Relaxed structures: TiAl3

In TiAl3, one Al atom in 27 (site 1 of 2) was replaced by As, Hg or Pb. All runs used one cell of 36 atoms, in which the atoms and the lattice relaxed.

TiAl3 (I4/mmm), relaxed in r2SCAN+rVV10:
{"group": "I4/mmm", "cell": {"a": 3.82, "c": 8.547}, "sites": [["Al", "2b", 0, 0, 0.5], ["Al", "4d", 0, 0.5, 0.25], ["Ti", "2a", 0, 0, 0]]}

As substituting for Al (site 1 of 2) in TiAl3 (I4/mmm), 1 in 27, relaxed in r2SCAN:
{"group": "I4/mmm", "cell": {"a": 11.432, "c": 8.612}, "sites": [["Al", "4d", 0, 0.5, 0.25], ["Al", "8h", 0.1691, 0.1691, 0.5], ["Al", "8i", 0, 0.3333, 0], ["Al", "16k", 0.1666, 0.3334, 0.25], ["Al", "16n", 0, 0.1679, 0.2581], ["As", "2a", 0, 0, 0], ["Ti", "2b", 0, 0, 0.5], ["Ti", "8h", 0.16, 0.16, 0], ["Ti", "8j", 0, 0.3342, 0.5]]}

As substituting for Al (site 1 of 2) in TiAl3 (I4/mmm), 1 in 27, relaxed in PBEsol:
{"group": "I4/mmm", "cell": {"a": 11.406, "c": 8.6}, "sites": [["Al", "4d", 0, 0.5, 0.25], ["Al", "8h", 0.1691, 0.1691, 0.5], ["Al", "8i", 0, 0.3333, 0], ["Al", "16k", 0.1666, 0.3334, 0.25], ["Al", "16n", 0, 0.1677, 0.2577], ["As", "2a", 0, 0, 0], ["Ti", "2b", 0, 0, 0.5], ["Ti", "8h", 0.1599, 0.1599, 0], ["Ti", "8j", 0, 0.3342, 0.5]]}

As substituting for Al (site 1 of 2) in TiAl3 (I4/mmm), 1 in 27, relaxed in r2SCAN+rVV10:
{"group": "I4/mmm", "cell": {"a": 11.417, "c": 8.602}, "sites": [["Al", "4d", 0, 0.5, 0.25], ["Al", "8h", 0.1691, 0.1691, 0], ["Al", "8j", 0, 0.3333, 0.5], ["Al", "16k", 0.1666, 0.3334, 0.25], ["Al", "16n", 0, 0.1678, 0.242], ["As", "2b", 0, 0, 0.5], ["Ti", "2a", 0, 0, 0], ["Ti", "8h", 0.16, 0.16, 0.5], ["Ti", "8i", 0, 0.3342, 0]]}

Hg substituting for Al (site 1 of 2) in TiAl3 (I4/mmm), 1 in 27, relaxed in r2SCAN:
{"group": "I4/mmm", "cell": {"a": 11.526, "c": 8.587}, "sites": [["Al", "4d", 0, 0.5, 0.25], ["Al", "8h", 0.1651, 0.1651, 0], ["Al", "8j", 0, 0.3321, 0.5], ["Al", "16k", 0.1665, 0.3335, 0.25], ["Al", "16n", 0, 0.1684, 0.2485], ["Hg", "2b", 0, 0, 0.5], ["Ti", "2a", 0, 0, 0], ["Ti", "8h", 0.1715, 0.1715, 0.5], ["Ti", "8i", 0, 0.3345, 0]]}

Hg substituting for Al (site 1 of 2) in TiAl3 (I4/mmm), 1 in 27, relaxed in PBEsol:
{"group": "I4/mmm", "cell": {"a": 11.5, "c": 8.574}, "sites": [["Al", "4d", 0, 0.5, 0.25], ["Al", "8h", 0.165, 0.165, 0.5], ["Al", "8i", 0, 0.3322, 0], ["Al", "16k", 0.1665, 0.3335, 0.25], ["Al", "16n", 0, 0.1681, 0.2509], ["Hg", "2a", 0, 0, 0], ["Ti", "2b", 0, 0, 0.5], ["Ti", "8h", 0.1716, 0.1716, 0], ["Ti", "8j", 0, 0.3344, 0.5]]}

Hg substituting for Al (site 1 of 2) in TiAl3 (I4/mmm), 1 in 27, relaxed in r2SCAN+rVV10:
{"group": "I4/mmm", "cell": {"a": 11.51, "c": 8.577}, "sites": [["Al", "4d", 0, 0.5, 0.25], ["Al", "8h", 0.1651, 0.1651, 0.5], ["Al", "8i", 0, 0.3321, 0], ["Al", "16k", 0.1665, 0.3335, 0.25], ["Al", "16n", 0, 0.1683, 0.2514], ["Hg", "2a", 0, 0, 0], ["Ti", "2b", 0, 0, 0.5], ["Ti", "8h", 0.1714, 0.1714, 0], ["Ti", "8j", 0, 0.3345, 0.5]]}

Pb substituting for Al (site 1 of 2) in TiAl3 (I4/mmm), 1 in 27, relaxed in r2SCAN:
{"group": "I4/mmm", "cell": {"a": 11.536, "c": 8.631}, "sites": [["Al", "4d", 0, 0.5, 0.25], ["Al", "8h", 0.1667, 0.1667, 0.5], ["Al", "8i", 0, 0.3331, 0], ["Al", "16k", 0.1667, 0.3333, 0.25], ["Al", "16n", 0, 0.1705, 0.2578], ["Pb", "2a", 0, 0, 0], ["Ti", "2b", 0, 0, 0.5], ["Ti", "8h", 0.1694, 0.1694, 0], ["Ti", "8j", 0, 0.3344, 0.5]]}

Pb substituting for Al (site 1 of 2) in TiAl3 (I4/mmm), 1 in 27, relaxed in PBEsol:
{"group": "I4/mmm", "cell": {"a": 11.508, "c": 8.622}, "sites": [["Al", "4d", 0, 0.5, 0.25], ["Al", "8h", 0.1666, 0.1666, 0], ["Al", "8j", 0, 0.3331, 0.5], ["Al", "16k", 0.1667, 0.3333, 0.25], ["Al", "16n", 0, 0.1704, 0.2424], ["Pb", "2b", 0, 0, 0.5], ["Ti", "2a", 0, 0, 0], ["Ti", "8h", 0.1695, 0.1695, 0.5], ["Ti", "8i", 0, 0.3344, 0]]}

Pb substituting for Al (site 1 of 2) in TiAl3 (I4/mmm), 1 in 27, relaxed in r2SCAN+rVV10:
{"group": "I4/mmm", "cell": {"a": 11.521, "c": 8.621}, "sites": [["Al", "4d", 0, 0.5, 0.25], ["Al", "8h", 0.1667, 0.1667, 0], ["Al", "8j", 0, 0.3331, 0.5], ["Al", "16k", 0.1667, 0.3333, 0.25], ["Al", "16n", 0, 0.1705, 0.2423], ["Pb", "2b", 0, 0, 0.5], ["Ti", "2a", 0, 0, 0], ["Ti", "8h", 0.1693, 0.1693, 0.5], ["Ti", "8i", 0, 0.3344, 0]]}
